MgSnZn2O4 (P3m1)

This crystal was built from MgCdZn2O4 (P3m1; itself made from CdZn3O4 by substitution) by replacing Cd by Sn.

Method
The geometry is from PBEsol (VASP, 520 eV cutoff) under symmetry constraints. Values from the machine-learned potential SevenNet-l3i5 follow a separate relaxation.

Computing times, on virtual CPUs of a shared server
Method | k-points | One run
PBEsol (VASP) | 13×13×3 | not given
r2SCAN (GPAW) | 13×13×3 | 5.2 min on 8 CPUs
HSE06 (VASP) | 7×7×2 | not given
SevenNet-l3i5 | n/a | under 1 s on 1 CPU
One run is the wall time to compute the 8-atom cell from scratch, at fixed geometry with those k-points, plus any analysis of its bands, orbitals and charges, which differs between methods.

A machine-learned potential finds that this structure, once disturbed, distorts and gains at least 52 meV per atom.

Properties
Property | Method and value
Formation energy (eV/atom) | PBEsol gives −1.618, SevenNet-l3i5 gives −1.573
Volume per atom (Å³) | PBEsol gives 13.26, SevenNet-l3i5 gives 13.94

It has no band gap in PBEsol.

Stability
At 0 K, SevenNet-l3i5 finds almost no stiffness against one strain.

Structure
The crystal is trigonal (P3m1). Its primitive cell in JSON:
{"lattice_angstrom": [[1.6387, -2.8383, 0.0], [-3.2774, 0.0, 0.0], [0.0, 0.0, -11.4]], "species": ["O", "O", "O", "O", "Mg", "Zn", "Zn", "Sn"], "fractional": [[0.0, 0.0, 0.0226], [0.0, 0.0, 0.5738], [0.3333, 0.6667, 0.3498], [0.3333, 0.6667, 0.7992], [0.3333, 0.6667, 0.9752], [0.0, 0.0, 0.7506], [0.3333, 0.6667, 0.5264], [0.0, 0.0, 0.2423]]}

Mg has 4 O at 1.97 to 2.01 Å; Zn has 4 O at 1.97 to 2.02 Å; Sn has 4 O at 2.25 to 2.50 Å.